Relaxed structures: LaYLu2O6

A uniaxial stress strained LaYLu2O6 along [100]. Positive strain is tensile. Indices refer to the conventional cell of the ordered crystal (Pm). The atoms and the rest of the lattice relaxed, so that the only stress is the imposed one.

LaYLu2O6 (Pm), relaxed in r2SCAN (VASP) (doubtful: the result may have an error that comes from the set-up or the analysis):
{"group": "Pm", "cell": {"a": 5.861, "b": 3.642, "c": 6.524, "beta": 91.06}, "sites": [["La", "1b", 0.2295, 0.5, 0.6572], ["Lu", "1a", 0.2481, 0, 0.1683], ["Lu", "1a", 0.7343, 0, 0.8553], ["O", "1a", 0.0102, 0, 0.4597], ["O", "1a", 0.3576, 0, 0.8463], ["O", "1a", 0.6379, 0, 0.1665], ["O", "1b", 0.3617, 0.5, 0.3256], ["O", "1b", 0.6786, 0.5, 0.6723], ["O", "1b", 0.9906, 0.5, 0.0184], ["Y", "1b", 0.7516, 0.5, 0.3304]]}

LaYLu2O6 (Pm), relaxed in revTPSS (VASP) (doubtful: the result may have an error that comes from the set-up or the analysis):
{"group": "Pm", "cell": {"a": 5.697, "b": 3.634, "c": 6.413, "beta": 90.3}, "sites": [["La", "1b", 0.2259, 0.5, 0.6623], ["Lu", "1a", 0.2467, 0, 0.1697], ["Lu", "1a", 0.7388, 0, 0.8488], ["O", "1a", 0.0052, 0, 0.4681], ["O", "1a", 0.3585, 0, 0.8468], ["O", "1a", 0.6412, 0, 0.1646], ["O", "1b", 0.3583, 0.5, 0.3234], ["O", "1b", 0.6773, 0.5, 0.6721], ["O", "1b", 0.9939, 0.5, 0.0164], ["Y", "1b", 0.7542, 0.5, 0.3279]]}

LaYLu2O6 (Pm), -2% uniaxial strain along [100], relaxed in r2SCAN (VASP) (doubtful: the result may have an error that comes from the set-up or the analysis):
{"group": "Pm", "cell": {"a": 5.745, "b": 3.653, "c": 6.574, "beta": 91.19}, "sites": [["La", "1b", 0.2292, 0.5, 0.6561], ["Lu", "1a", 0.247, 0, 0.1678], ["Lu", "1a", 0.7363, 0, 0.8566], ["O", "1a", 0.01, 0, 0.4589], ["O", "1a", 0.3544, 0, 0.8461], ["O", "1a", 0.6386, 0, 0.1655], ["O", "1b", 0.3603, 0.5, 0.326], ["O", "1b", 0.6818, 0.5, 0.6728], ["O", "1b", 0.9901, 0.5, 0.0198], ["Y", "1b", 0.7524, 0.5, 0.3303]]}

LaYLu2O6 (Pm), -2% uniaxial strain along [100], relaxed in PBE (GPAW) (doubtful: the result may have an error that comes from the set-up or the analysis):
{"group": "Pm", "cell": {"a": 5.805, "b": 3.673, "c": 6.585, "beta": 91.12}, "sites": [["La", "1b", 0.2286, 0.5, 0.6562], ["Lu", "1a", 0.248, 0, 0.1689], ["Lu", "1a", 0.7337, 0, 0.8558], ["O", "1a", 0.0114, 0, 0.4596], ["O", "1a", 0.3546, 0, 0.8461], ["O", "1a", 0.6394, 0, 0.1665], ["O", "1b", 0.3623, 0.5, 0.3256], ["O", "1b", 0.6811, 0.5, 0.6719], ["O", "1b", 0.9895, 0.5, 0.0203], ["Y", "1b", 0.7514, 0.5, 0.3291]]}

LaYLu2O6 (Pm), -2% uniaxial strain along [100], relaxed in PBEsol (VASP) (doubtful: the result may have an error that comes from the set-up or the analysis):
{"group": "Pm", "cell": {"a": 5.691, "b": 3.649, "c": 6.503, "beta": 90.83}, "sites": [["La", "1b", 0.2282, 0.5, 0.6584], ["Lu", "1a", 0.2477, 0, 0.1689], ["Lu", "1a", 0.7367, 0, 0.8535], ["O", "1a", 0.0096, 0, 0.4632], ["O", "1a", 0.3549, 0, 0.8461], ["O", "1a", 0.6406, 0, 0.1659], ["O", "1b", 0.3599, 0.5, 0.325], ["O", "1b", 0.679, 0.5, 0.672], ["O", "1b", 0.9908, 0.5, 0.0181], ["Y", "1b", 0.7529, 0.5, 0.3291]]}

LaYLu2O6 (Pm), -2% uniaxial strain along [100], relaxed in revTPSS (VASP) (doubtful: the result may have an error that comes from the set-up or the analysis):
{"group": "Pm", "cell": {"a": 5.582, "b": 3.655, "c": 6.448, "beta": 90.29}, "sites": [["La", "1b", 0.2249, 0.5, 0.662], ["Lu", "1a", 0.2456, 0, 0.1697], ["Lu", "1a", 0.7406, 0, 0.8491], ["O", "1a", 0.0049, 0, 0.4687], ["O", "1a", 0.3553, 0, 0.8468], ["O", "1a", 0.6435, 0, 0.1642], ["O", "1b", 0.3559, 0.5, 0.3232], ["O", "1b", 0.6803, 0.5, 0.6723], ["O", "1b", 0.9937, 0.5, 0.0163], ["Y", "1b", 0.7552, 0.5, 0.3277]]}

LaYLu2O6 (Pm), -1% uniaxial strain along [100], relaxed in r2SCAN (VASP) (doubtful: the result may have an error that comes from the set-up or the analysis):
{"group": "Pm", "cell": {"a": 5.804, "b": 3.648, "c": 6.545, "beta": 91.1}, "sites": [["La", "1b", 0.2294, 0.5, 0.6569], ["Lu", "1a", 0.2479, 0, 0.1682], ["Lu", "1a", 0.7355, 0, 0.8557], ["O", "1a", 0.0099, 0, 0.4596], ["O", "1a", 0.3562, 0, 0.8462], ["O", "1a", 0.6382, 0, 0.166], ["O", "1b", 0.3609, 0.5, 0.3258], ["O", "1b", 0.6797, 0.5, 0.6725], ["O", "1b", 0.9902, 0.5, 0.0188], ["Y", "1b", 0.752, 0.5, 0.3303]]}

LaYLu2O6 (Pm), -1% uniaxial strain along [100], relaxed in PBE (GPAW) (doubtful: the result may have an error that comes from the set-up or the analysis):
{"group": "Pm", "cell": {"a": 5.864, "b": 3.668, "c": 6.557, "beta": 91.02}, "sites": [["La", "1b", 0.2285, 0.5, 0.657], ["Lu", "1a", 0.2486, 0, 0.1691], ["Lu", "1a", 0.7328, 0, 0.8549], ["O", "1a", 0.0114, 0, 0.4603], ["O", "1a", 0.3564, 0, 0.8462], ["O", "1a", 0.6392, 0, 0.167], ["O", "1b", 0.3628, 0.5, 0.3253], ["O", "1b", 0.6796, 0.5, 0.6716], ["O", "1b", 0.9899, 0.5, 0.0195], ["Y", "1b", 0.7509, 0.5, 0.3292]]}

LaYLu2O6 (Pm), -1% uniaxial strain along [100], relaxed in PBEsol (VASP) (doubtful: the result may have an error that comes from the set-up or the analysis):
{"group": "Pm", "cell": {"a": 5.749, "b": 3.642, "c": 6.48, "beta": 90.79}, "sites": [["La", "1b", 0.2285, 0.5, 0.6588], ["Lu", "1a", 0.2483, 0, 0.169], ["Lu", "1a", 0.7358, 0, 0.853], ["O", "1a", 0.0096, 0, 0.4634], ["O", "1a", 0.3565, 0, 0.8461], ["O", "1a", 0.6398, 0, 0.1662], ["O", "1b", 0.3607, 0.5, 0.3249], ["O", "1b", 0.6774, 0.5, 0.6718], ["O", "1b", 0.991, 0.5, 0.0176], ["Y", "1b", 0.7524, 0.5, 0.3292]]}

LaYLu2O6 (Pm), -1% uniaxial strain along [100], relaxed in revTPSS (VASP) (doubtful: the result may have an error that comes from the set-up or the analysis):
{"group": "Pm", "cell": {"a": 5.639, "b": 3.645, "c": 6.429, "beta": 90.29}, "sites": [["La", "1b", 0.2255, 0.5, 0.6621], ["Lu", "1a", 0.2461, 0, 0.1697], ["Lu", "1a", 0.7395, 0, 0.849], ["O", "1a", 0.0051, 0, 0.4683], ["O", "1a", 0.357, 0, 0.8468], ["O", "1a", 0.6423, 0, 0.1644], ["O", "1b", 0.3572, 0.5, 0.3233], ["O", "1b", 0.6788, 0.5, 0.6722], ["O", "1b", 0.9939, 0.5, 0.0163], ["Y", "1b", 0.7546, 0.5, 0.3279]]}

LaYLu2O6 (Pm), +1% uniaxial strain along [100], relaxed in r2SCAN (VASP) (doubtful: the result may have an error that comes from the set-up or the analysis):
{"group": "Pm", "cell": {"a": 5.921, "b": 3.635, "c": 6.501, "beta": 91.01}, "sites": [["La", "1b", 0.2296, 0.5, 0.6577], ["Lu", "1a", 0.2487, 0, 0.1685], ["Lu", "1a", 0.7335, 0, 0.8548], ["O", "1a", 0.0102, 0, 0.46], ["O", "1a", 0.359, 0, 0.8465], ["O", "1a", 0.6375, 0, 0.1669], ["O", "1b", 0.3622, 0.5, 0.3254], ["O", "1b", 0.6771, 0.5, 0.6721], ["O", "1b", 0.9908, 0.5, 0.0176], ["Y", "1b", 0.7513, 0.5, 0.3306]]}

LaYLu2O6 (Pm), +1% uniaxial strain along [100], relaxed in PBE (GPAW) (doubtful: the result may have an error that comes from the set-up or the analysis):
{"group": "Pm", "cell": {"a": 5.983, "b": 3.661, "c": 6.502, "beta": 90.8}, "sites": [["La", "1b", 0.2279, 0.5, 0.6587], ["Lu", "1a", 0.2496, 0, 0.1698], ["Lu", "1a", 0.7309, 0, 0.8528], ["O", "1a", 0.0116, 0, 0.4618], ["O", "1a", 0.3594, 0, 0.8463], ["O", "1a", 0.6391, 0, 0.1678], ["O", "1b", 0.3636, 0.5, 0.3248], ["O", "1b", 0.677, 0.5, 0.671], ["O", "1b", 0.9907, 0.5, 0.0178], ["Y", "1b", 0.7502, 0.5, 0.329]]}

LaYLu2O6 (Pm), +1% uniaxial strain along [100], relaxed in PBEsol (VASP) (doubtful: the result may have an error that comes from the set-up or the analysis):
{"group": "Pm", "cell": {"a": 5.865, "b": 3.626, "c": 6.441, "beta": 90.76}, "sites": [["La", "1b", 0.229, 0.5, 0.6592], ["Lu", "1a", 0.2492, 0, 0.1691], ["Lu", "1a", 0.7341, 0, 0.8523], ["O", "1a", 0.0098, 0, 0.4636], ["O", "1a", 0.3594, 0, 0.8463], ["O", "1a", 0.6387, 0, 0.1669], ["O", "1b", 0.3622, 0.5, 0.3247], ["O", "1b", 0.6747, 0.5, 0.6715], ["O", "1b", 0.9914, 0.5, 0.0167], ["Y", "1b", 0.7515, 0.5, 0.3296]]}

LaYLu2O6 (Pm), +1% uniaxial strain along [100], relaxed in revTPSS (VASP) (doubtful: the result may have an error that comes from the set-up or the analysis):
{"group": "Pm", "cell": {"a": 5.753, "b": 3.624, "c": 6.396, "beta": 90.31}, "sites": [["La", "1b", 0.2263, 0.5, 0.6622], ["Lu", "1a", 0.247, 0, 0.1696], ["Lu", "1a", 0.738, 0, 0.849], ["O", "1a", 0.0054, 0, 0.4673], ["O", "1a", 0.3599, 0, 0.8469], ["O", "1a", 0.6401, 0, 0.1649], ["O", "1b", 0.3593, 0.5, 0.3236], ["O", "1b", 0.6764, 0.5, 0.672], ["O", "1b", 0.9941, 0.5, 0.0162], ["Y", "1b", 0.7536, 0.5, 0.3283]]}

LaYLu2O6 (Pm), +2% uniaxial strain along [100], relaxed in r2SCAN (VASP) (doubtful: the result may have an error that comes from the set-up or the analysis):
{"group": "Pm", "cell": {"a": 5.98, "b": 3.628, "c": 6.483, "beta": 91.0}, "sites": [["La", "1b", 0.23, 0.5, 0.6579], ["Lu", "1a", 0.2488, 0, 0.1685], ["Lu", "1a", 0.7329, 0, 0.8546], ["O", "1a", 0.0104, 0, 0.4602], ["O", "1a", 0.3603, 0, 0.8467], ["O", "1a", 0.6373, 0, 0.1673], ["O", "1b", 0.3625, 0.5, 0.3252], ["O", "1b", 0.6759, 0.5, 0.6719], ["O", "1b", 0.9908, 0.5, 0.0169], ["Y", "1b", 0.7511, 0.5, 0.3309]]}

LaYLu2O6 (Pm), +2% uniaxial strain along [100], relaxed in PBE (GPAW) (doubtful: the result may have an error that comes from the set-up or the analysis):
{"group": "Pm", "cell": {"a": 6.042, "b": 3.658, "c": 6.475, "beta": 90.67}, "sites": [["La", "1b", 0.2273, 0.5, 0.6596], ["Lu", "1a", 0.25, 0, 0.1703], ["Lu", "1a", 0.7299, 0, 0.8517], ["O", "1a", 0.0117, 0, 0.4626], ["O", "1a", 0.3607, 0, 0.8464], ["O", "1a", 0.6393, 0, 0.1682], ["O", "1b", 0.3638, 0.5, 0.3246], ["O", "1b", 0.676, 0.5, 0.6707], ["O", "1b", 0.9912, 0.5, 0.0172], ["Y", "1b", 0.7501, 0.5, 0.3287]]}

LaYLu2O6 (Pm), +2% uniaxial strain along [100], relaxed in PBEsol (VASP) (doubtful: the result may have an error that comes from the set-up or the analysis):
{"group": "Pm", "cell": {"a": 5.923, "b": 3.619, "c": 6.423, "beta": 90.74}, "sites": [["La", "1b", 0.2291, 0.5, 0.6595], ["Lu", "1a", 0.2495, 0, 0.1692], ["Lu", "1a", 0.7332, 0, 0.8522], ["O", "1a", 0.0101, 0, 0.4634], ["O", "1a", 0.3607, 0, 0.8464], ["O", "1a", 0.6383, 0, 0.1673], ["O", "1b", 0.3628, 0.5, 0.3246], ["O", "1b", 0.6737, 0.5, 0.6713], ["O", "1b", 0.9915, 0.5, 0.0161], ["Y", "1b", 0.7513, 0.5, 0.3298]]}

LaYLu2O6 (Pm), +2% uniaxial strain along [100], relaxed in revTPSS (VASP) (doubtful: the result may have an error that comes from the set-up or the analysis):
{"group": "Pm", "cell": {"a": 5.81, "b": 3.615, "c": 6.379, "beta": 90.32}, "sites": [["La", "1b", 0.2268, 0.5, 0.6622], ["Lu", "1a", 0.2475, 0, 0.1696], ["Lu", "1a", 0.7374, 0, 0.8489], ["O", "1a", 0.0054, 0, 0.4671], ["O", "1a", 0.3613, 0, 0.847], ["O", "1a", 0.6392, 0, 0.1651], ["O", "1b", 0.3602, 0.5, 0.3237], ["O", "1b", 0.675, 0.5, 0.6719], ["O", "1b", 0.994, 0.5, 0.016], ["Y", "1b", 0.7532, 0.5, 0.3285]]}

LaYLu2O6 (Pm), +2% uniaxial strain along [100], other dimensions held, relaxed in r2SCAN (VASP) (doubtful: the result may have an error that comes from the set-up or the analysis):
{"group": "Pm", "cell": {"a": 5.98, "b": 3.644, "c": 6.521, "beta": 91.03}, "sites": [["La", "1b", 0.2303, 0.5, 0.6571], ["Lu", "1a", 0.2491, 0, 0.1687], ["Lu", "1a", 0.7319, 0, 0.8555], ["O", "1a", 0.0116, 0, 0.4589], ["O", "1a", 0.3593, 0, 0.8465], ["O", "1a", 0.6371, 0, 0.1673], ["O", "1b", 0.3626, 0.5, 0.3253], ["O", "1b", 0.677, 0.5, 0.6722], ["O", "1b", 0.99, 0.5, 0.0179], ["Y", "1b", 0.751, 0.5, 0.3306]]}

LaYLu2O6 (Pm), +2% uniaxial strain along [100], other dimensions held, relaxed in PBE (GPAW) (doubtful: the result may have an error that comes from the set-up or the analysis):
{"group": "Pm", "cell": {"a": 6.042, "b": 3.664, "c": 6.529, "beta": 90.94}, "sites": [["La", "1b", 0.2283, 0.5, 0.6576], ["Lu", "1a", 0.2497, 0, 0.1698], ["Lu", "1a", 0.7291, 0, 0.8541], ["O", "1a", 0.0134, 0, 0.4602], ["O", "1a", 0.3594, 0, 0.8464], ["O", "1a", 0.6387, 0, 0.1683], ["O", "1b", 0.3642, 0.5, 0.325], ["O", "1b", 0.6775, 0.5, 0.6711], ["O", "1b", 0.9899, 0.5, 0.0185], ["Y", "1b", 0.7498, 0.5, 0.3292]]}

LaYLu2O6 (Pm), +2% uniaxial strain along [100], other dimensions held, relaxed in PBEsol (VASP) (doubtful: the result may have an error that comes from the set-up or the analysis):
{"group": "Pm", "cell": {"a": 5.923, "b": 3.635, "c": 6.459, "beta": 90.78}, "sites": [["La", "1b", 0.2295, 0.5, 0.6588], ["Lu", "1a", 0.2498, 0, 0.1695], ["Lu", "1a", 0.7321, 0, 0.8528], ["O", "1a", 0.0113, 0, 0.4625], ["O", "1a", 0.3596, 0, 0.8463], ["O", "1a", 0.6383, 0, 0.1673], ["O", "1b", 0.3629, 0.5, 0.3247], ["O", "1b", 0.6746, 0.5, 0.6715], ["O", "1b", 0.9907, 0.5, 0.017], ["Y", "1b", 0.7512, 0.5, 0.3294]]}

LaYLu2O6 (Pm), +2% uniaxial strain along [100], other dimensions held, relaxed in revTPSS (VASP) (doubtful: the result may have an error that comes from the set-up or the analysis):
{"group": "Pm", "cell": {"a": 5.81, "b": 3.635, "c": 6.411, "beta": 90.31}, "sites": [["La", "1b", 0.2268, 0.5, 0.6622], ["Lu", "1a", 0.2481, 0, 0.1701], ["Lu", "1a", 0.7366, 0, 0.8493], ["O", "1a", 0.0064, 0, 0.4664], ["O", "1a", 0.3603, 0, 0.8469], ["O", "1a", 0.6394, 0, 0.1652], ["O", "1b", 0.36, 0.5, 0.3237], ["O", "1b", 0.6758, 0.5, 0.672], ["O", "1b", 0.9935, 0.5, 0.0161], ["Y", "1b", 0.7532, 0.5, 0.3281]]}
